Crystal record: Ta4CO2N (P4/mmm)

Ta4CO2N was modelled from TiC (Fm-3m) by replacing 50% of the C by O in an ordered pattern, then making a 2 + 2 superlattice of C and N (001) planes, then replacing Ti by Ta.

How was it computed?
Structure relaxed by r2SCAN in the program VASP. Relaxed separately: PBEsol (VASP) and the machine-learned potential MACE-MPA-0.

Computing times, on virtual CPUs of a shared Intel Xeon server
Method | k-points | One run
r2SCAN (VASP) | 10×10×2 | not given
r2SCAN (GPAW) | 10×10×2 | 7.6 min on 8 CPUs
PBEsol (VASP) | 10×10×2 | not given
M11-L (VASP) | 10×10×2 | not given
mTASK (VASP) | 10×10×2 | not given
MACE-MPA-0 | n/a | under 1 s on 1 CPU
One run is the wall time to compute the 16-atom cell from scratch, at fixed geometry with those k-points, plus any analysis of its bands, orbitals and charges, which differs between methods.

The cell's proportions changed by 23% as it relaxed. A machine-learned potential finds that this structure, once disturbed, distorts and gains at least 101 meV per atom. The formation energy's elemental references include diamond-cubic C. The density of states is a broadened average over interpolated bands, and can be 20% or more from the value at the Fermi level itself.

Where are the atoms?
The crystal is tetragonal (P4/mmm). Its primitive cell in fractional coordinates:
a, b, c = 2.969, 2.969, 20.962 Å; α, β, γ = 90°, 90°, 90°
N 0 0 0.1002
N 0 0 0.3998
C 0 0 0.6431
C 0 0 0.8569
O 0.5 0.5 0.0294
O 0.5 0.5 0.25
O 0.5 0.5 0.4706
O 0.5 0.5 0.75
Ta 0 0 0.9961
Ta 0 0 0.25
Ta 0 0 0.5039
Ta 0 0 0.75
Ta 0.5 0.5 0.1342
Ta 0.5 0.5 0.3658
Ta 0.5 0.5 0.6156
Ta 0.5 0.5 0.8844

What does the calculation predict?
Property | Method and value
Formation energy (eV/atom) | r2SCAN gives −1.127, PBEsol gives −1.095, MACE-MPA-0 gives −1.186
Volume per atom (Å³) | r2SCAN gives 11.55, PBEsol gives 11.32, MACE-MPA-0 gives 11.28
Bulk modulus (GPa) | MACE-MPA-0 gives 347
Density of states within 0.4 eV of E_F (states/eV per atom) | r2SCAN gives 0.41, PBEsol gives 0.46

It has no band gap in r2SCAN, and the states at the Fermi level are mainly Ta d.

What is known of its stability?
At 0 K, MACE-MPA-0 finds it unstable, with imaginary vibration in a supercell of 64 atoms (down to 134i cm⁻¹).